Crystal record: VIr3Ni2SiGe2 (Pm)

VIr3Ni2SiGe2 was derived from VPd3Ni2Si3 (Amm2; itself made from PdNiSi by substitution) by replacing 66.7% of the Si by Ge in an ordered pattern, then replacing Pd by Ir.

Method
We optimised the atoms and lattice with plane-wave PBEsol in VASP, keeping the symmetry. For comparison we relaxed it with the machine-learned potential MACE-MPA-0.

Computing times, on virtual CPUs of a shared server
Method | k-points | One run
PBEsol (VASP) | 8×5×6 | 2.3 min on 2 CPUs
rSCAN (VASP) | 8×5×6 | 6 min on 2 CPUs
MACE-MPA-0 | n/a | under 1 s on 1 CPU
One run is the wall time to compute the 9-atom cell from scratch, at fixed geometry with those k-points, plus any analysis of its bands, orbitals and charges, which differs between methods.

The density of states is a broadened average over interpolated bands, and can be 20% or more from the value at the Fermi level itself. The properties listed below are for a state with no moment on Ni.

Structure
The crystal is monoclinic (Pm). Its primitive cell in JSON:
{"lattice_angstrom": [[3.3297, 0.0, 0.0], [0.0, -3.1585, -5.8575], [0.0, 6.2628, 0.1921]], "species": ["Ge", "Ge", "Si", "V", "Ni", "Ni", "Ir", "Ir", "Ir"], "fractional": [[0.0, 0.6631, 0.3162], [0.5, 0.0358, 0.0214], [0.0, 0.3048, 0.6662], [0.0, 0.7313, 0.7297], [0.0, 0.2779, 0.0119], [0.0, 0.9761, 0.245], [0.5, 0.6096, 0.9538], [0.5, 0.0153, 0.6095], [0.5, 0.386, 0.4464]]}

Properties
Method | Formation energy (eV/atom) | Volume per atom (Å³) | Density of states at E_F (states/eV per atom)
PBEsol | −0.274 | 13.35 | 0.62
MACE-MPA-0 | −0.285 | 13.48 | n/a

It has no band gap in PBEsol, and the states at the Fermi level are mainly Ir d, V d and Ni d.

Stability
At 0 K, MACE-MPA-0 finds it unstable against strain.